Relaxed structures: Y3Zn2CdIn6

A uniaxial stress strained Y3Zn2CdIn6 along [010]. Positive strain is tensile. Indices refer to the conventional cell of the ordered crystal (C2/m). On the tetragonal axes of the simpler crystal in which Cd and Zn aren't told apart, [010] is of the type <110>. The atoms and the rest of the lattice relaxed, so that the only stress is the imposed one.

Y3Zn2CdIn6 (C2/m), relaxed in SOGGA11 (VASP):
{"group": "C2/m", "cell": {"a": 11.296, "b": 6.536, "c": 7.948, "beta": 90.09}, "sites": [["Cd", "2c", 0, 0, 0.5], ["In", "4f", 0.25, 0.25, 0.5], ["In", "8j", 0.0821, 0.2526, 0.8359], ["Y", "2d", 0, 0.5, 0.5], ["Y", "4i", 0.1693, 0, 0.162], ["Zn", "4i", 0.1682, 0.5, 0.1688]]}

Y3Zn2CdIn6 (C2/m), -1% uniaxial strain along [010], relaxed in r2SCAN (our DFT code):
{"group": "C2/m", "cell": {"a": 11.08, "b": 6.328, "c": 7.794, "beta": 90.1}, "sites": [["Cd", "2d", 0, 0.5, 0.5], ["In", "4f", 0.25, 0.25, 0.5], ["In", "8j", 0.0822, 0.2477, 0.1641], ["Y", "2c", 0, 0, 0.5], ["Y", "4i", 0.1692, 0.5, 0.8376], ["Zn", "4i", 0.1679, 0, 0.8303]]}

Y3Zn2CdIn6 (C2/m), -1% uniaxial strain along [010], relaxed in PBEsol (our DFT code):
{"group": "C2/m", "cell": {"a": 10.961, "b": 6.26, "c": 7.714, "beta": 90.06}, "sites": [["Cd", "2d", 0, 0.5, 0.5], ["In", "4f", 0.25, 0.25, 0.5], ["In", "8j", 0.0823, 0.2479, 0.1642], ["Y", "2c", 0, 0, 0.5], ["Y", "4i", 0.1691, 0.5, 0.8374], ["Zn", "4i", 0.1678, 0, 0.8305]]}

Y3Zn2CdIn6 (C2/m), -1% uniaxial strain along [010], relaxed in SOGGA11 (VASP):
{"group": "C2/m", "cell": {"a": 11.325, "b": 6.471, "c": 7.965, "beta": 90.02}, "sites": [["Cd", "2b", 0, 0.5, 0], ["In", "4e", 0.25, 0.25, 0], ["In", "8j", 0.0821, 0.2476, 0.3359], ["Y", "2a", 0, 0, 0], ["Y", "4i", 0.1694, 0.5, 0.6621], ["Zn", "4i", 0.1682, 0, 0.669]]}

Y3Zn2CdIn6 (C2/m), -1% uniaxial strain along [010], relaxed in r2SCAN+D3(BJ)-ATM (our DFT code):
{"group": "C2/m", "cell": {"a": 11.029, "b": 6.298, "c": 7.758, "beta": 90.11}, "sites": [["Cd", "2d", 0, 0.5, 0.5], ["In", "4f", 0.25, 0.25, 0.5], ["In", "8j", 0.0822, 0.2477, 0.1641], ["Y", "2c", 0, 0, 0.5], ["Y", "4i", 0.1692, 0.5, 0.8376], ["Zn", "4i", 0.1679, 0, 0.8304]]}

Y3Zn2CdIn6 (C2/m), +1% uniaxial strain along [010], relaxed in r2SCAN (our DFT code):
{"group": "C2/m", "cell": {"a": 11.025, "b": 6.456, "c": 7.767, "beta": 90.1}, "sites": [["Cd", "2c", 0, 0, 0.5], ["In", "4f", 0.25, 0.25, 0.5], ["In", "8j", 0.0822, 0.2527, 0.8359], ["Y", "2d", 0, 0.5, 0.5], ["Y", "4i", 0.1691, 0, 0.1623], ["Zn", "4i", 0.1679, 0.5, 0.1697]]}

Y3Zn2CdIn6 (C2/m), +1% uniaxial strain along [010], relaxed in PBEsol (our DFT code):
{"group": "C2/m", "cell": {"a": 10.905, "b": 6.386, "c": 7.685, "beta": 90.14}, "sites": [["Cd", "2c", 0, 0, 0.5], ["In", "4f", 0.25, 0.25, 0.5], ["In", "8j", 0.0823, 0.2525, 0.8358], ["Y", "2d", 0, 0.5, 0.5], ["Y", "4i", 0.169, 0, 0.1625], ["Zn", "4i", 0.1682, 0.5, 0.1698]]}

Y3Zn2CdIn6 (C2/m), +1% uniaxial strain along [010], relaxed in SOGGA11 (VASP):
{"group": "C2/m", "cell": {"a": 11.265, "b": 6.602, "c": 7.933, "beta": 90.17}, "sites": [["Cd", "2b", 0, 0.5, 0], ["In", "4e", 0.25, 0.25, 0], ["In", "8j", 0.0822, 0.2472, 0.3359], ["Y", "2a", 0, 0, 0], ["Y", "4i", 0.1692, 0.5, 0.662], ["Zn", "4i", 0.1682, 0, 0.6686]]}

Y3Zn2CdIn6 (C2/m), +1% uniaxial strain along [010], relaxed in r2SCAN+D3(BJ)-ATM (our DFT code):
{"group": "C2/m", "cell": {"a": 10.973, "b": 6.425, "c": 7.731, "beta": 90.1}, "sites": [["Cd", "2b", 0, 0.5, 0], ["In", "4e", 0.25, 0.25, 0], ["In", "8j", 0.0823, 0.2473, 0.3359], ["Y", "2a", 0, 0, 0], ["Y", "4i", 0.169, 0.5, 0.6624], ["Zn", "4i", 0.1678, 0, 0.6696]]}

Y3Zn2CdIn6 (C2/m), +2% uniaxial strain along [010], relaxed in r2SCAN (our DFT code):
{"group": "C2/m", "cell": {"a": 10.997, "b": 6.52, "c": 7.754, "beta": 90.2}, "sites": [["Cd", "2c", 0, 0, 0.5], ["In", "4f", 0.25, 0.25, 0.5], ["In", "8j", 0.0823, 0.2529, 0.8359], ["Y", "2d", 0, 0.5, 0.5], ["Y", "4i", 0.169, 0, 0.1623], ["Zn", "4i", 0.1679, 0.5, 0.1697]]}

Y3Zn2CdIn6 (C2/m), +2% uniaxial strain along [010], relaxed in PBEsol (our DFT code):
{"group": "C2/m", "cell": {"a": 10.877, "b": 6.449, "c": 7.672, "beta": 90.27}, "sites": [["Cd", "2c", 0, 0, 0.5], ["In", "4f", 0.25, 0.25, 0.5], ["In", "8j", 0.0824, 0.2527, 0.8358], ["Y", "2d", 0, 0.5, 0.5], ["Y", "4i", 0.1689, 0, 0.1625], ["Zn", "4i", 0.168, 0.5, 0.1697]]}

Y3Zn2CdIn6 (C2/m), +2% uniaxial strain along [010], relaxed in SOGGA11 (VASP):
{"group": "C2/m", "cell": {"a": 11.236, "b": 6.667, "c": 7.917, "beta": 90.26}, "sites": [["Cd", "2b", 0, 0.5, 0], ["In", "4e", 0.25, 0.25, 0], ["In", "8j", 0.0822, 0.247, 0.3359], ["Y", "2a", 0, 0, 0], ["Y", "4i", 0.1691, 0.5, 0.662], ["Zn", "4i", 0.1681, 0, 0.6685]]}

Y3Zn2CdIn6 (C2/m), +2% uniaxial strain along [010], relaxed in r2SCAN+D3(BJ)-ATM (our DFT code):
{"group": "C2/m", "cell": {"a": 10.945, "b": 6.488, "c": 7.718, "beta": 90.21}, "sites": [["Cd", "2c", 0, 0, 0.5], ["In", "4f", 0.25, 0.25, 0.5], ["In", "8j", 0.0823, 0.2529, 0.8359], ["Y", "2d", 0, 0.5, 0.5], ["Y", "4i", 0.169, 0, 0.1623], ["Zn", "4i", 0.1679, 0.5, 0.1697]]}

Y3Zn2CdIn6 (C2/m), +2% uniaxial strain along [010], relaxed in HSE06 (our DFT code):
{"group": "C2/m", "cell": {"a": 11.022, "b": 6.541, "c": 7.779, "beta": 90.3}, "sites": [["Cd", "2c", 0, 0, 0.5], ["In", "4f", 0.25, 0.25, 0.5], ["In", "8j", 0.0825, 0.2528, 0.8358], ["Y", "2d", 0, 0.5, 0.5], ["Y", "4i", 0.1687, 0, 0.1626], ["Zn", "4i", 0.1681, 0.5, 0.1696]]}

Y3Zn2CdIn6 (C2/m), +2% uniaxial strain along [010], other dimensions held, relaxed in r2SCAN (our DFT code):
{"group": "C2/m", "cell": {"a": 11.053, "b": 6.52, "c": 7.781, "beta": 90.01}, "sites": [["Cd", "2a", 0, 0, 0], ["In", "4e", 0.25, 0.25, 0], ["In", "8j", 0.0822, 0.2528, 0.6642], ["Y", "2b", 0, 0.5, 0], ["Y", "4i", 0.1691, 0, 0.3378], ["Zn", "4i", 0.1679, 0.5, 0.3303]]}

Y3Zn2CdIn6 (C2/m), +2% uniaxial strain along [010], other dimensions held, relaxed in PBEsol (our DFT code):
{"group": "C2/m", "cell": {"a": 10.933, "b": 6.449, "c": 7.7, "beta": 90.04}, "sites": [["Cd", "2c", 0, 0, 0.5], ["In", "4f", 0.25, 0.25, 0.5], ["In", "8j", 0.0823, 0.2526, 0.8358], ["Y", "2d", 0, 0.5, 0.5], ["Y", "4i", 0.169, 0, 0.1625], ["Zn", "4i", 0.168, 0.5, 0.1697]]}

Y3Zn2CdIn6 (C2/m), +2% uniaxial strain along [010], other dimensions held, relaxed in SOGGA11 (VASP):
{"group": "C2/m", "cell": {"a": 11.296, "b": 6.667, "c": 7.949, "beta": 90.09}, "sites": [["Cd", "2b", 0, 0.5, 0], ["In", "4e", 0.25, 0.25, 0], ["In", "8j", 0.0821, 0.2469, 0.3359], ["Y", "2a", 0, 0, 0], ["Y", "4i", 0.1692, 0.5, 0.6619], ["Zn", "4i", 0.169, 0, 0.6691]]}

Y3Zn2CdIn6 (C2/m), +2% uniaxial strain along [010], other dimensions held, relaxed in r2SCAN+D3(BJ)-ATM (our DFT code):
{"group": "C2/m", "cell": {"a": 11.001, "b": 6.488, "c": 7.744, "beta": 90.01}, "sites": [["Cd", "2d", 0, 0.5, 0.5], ["In", "4f", 0.25, 0.25, 0.5], ["In", "8j", 0.0823, 0.2472, 0.1641], ["Y", "2c", 0, 0, 0.5], ["Y", "4i", 0.169, 0.5, 0.8377], ["Zn", "4i", 0.1678, 0, 0.8303]]}
